Relaxed structures: CsSrBr3

A uniaxial stress strained CsSrBr3 along [010]. Positive strain is tensile. Indices refer to the conventional cell of the ordered crystal (Pnma). The atoms and the rest of the lattice relaxed, so that the only stress is the imposed one.

CsSrBr3 (Pnma), -0.75% uniaxial strain along [010], relaxed in PBEsol (GPAW):
{"group": "Pnma", "cell": {"a": 8.415, "b": 11.566, "c": 8.106}, "sites": [["Br", "4c", 0.0204, 0.25, 0.9138], ["Br", "8d", 0.2055, 0.0436, 0.2975], ["Cs", "4c", 0.0624, 0.75, 0.5193], ["Sr", "4a", 0, 0, 0]]}

CsSrBr3 (Pnma), -1.5% uniaxial strain along [010], relaxed in PBEsol (GPAW):
{"group": "Pnma", "cell": {"a": 8.417, "b": 11.478, "c": 8.14}, "sites": [["Br", "4c", 0.0221, 0.25, 0.9095], ["Br", "8d", 0.2068, 0.0444, 0.2957], ["Cs", "4c", 0.0619, 0.75, 0.5192], ["Sr", "4a", 0, 0, 0]]}

CsSrBr3 (Pnma), -2.25% uniaxial strain along [010], relaxed in PBEsol (GPAW):
{"group": "Pnma", "cell": {"a": 8.418, "b": 11.391, "c": 8.185}, "sites": [["Br", "4c", 0.0251, 0.25, 0.9059], ["Br", "8d", 0.2093, 0.0454, 0.2926], ["Cs", "4c", 0.06, 0.75, 0.5184], ["Sr", "4a", 0, 0, 0]]}

CsSrBr3 (Pnma), -2.25% uniaxial strain along [010], other dimensions held, relaxed in PBEsol (GPAW):
{"group": "Pnma", "cell": {"a": 8.409, "b": 11.391, "c": 8.078}, "sites": [["Br", "4c", 0.0231, 0.25, 0.9069], ["Br", "8d", 0.206, 0.045, 0.2972], ["Cs", "4c", 0.0639, 0.75, 0.5204], ["Sr", "4a", 0, 0, 0]]}
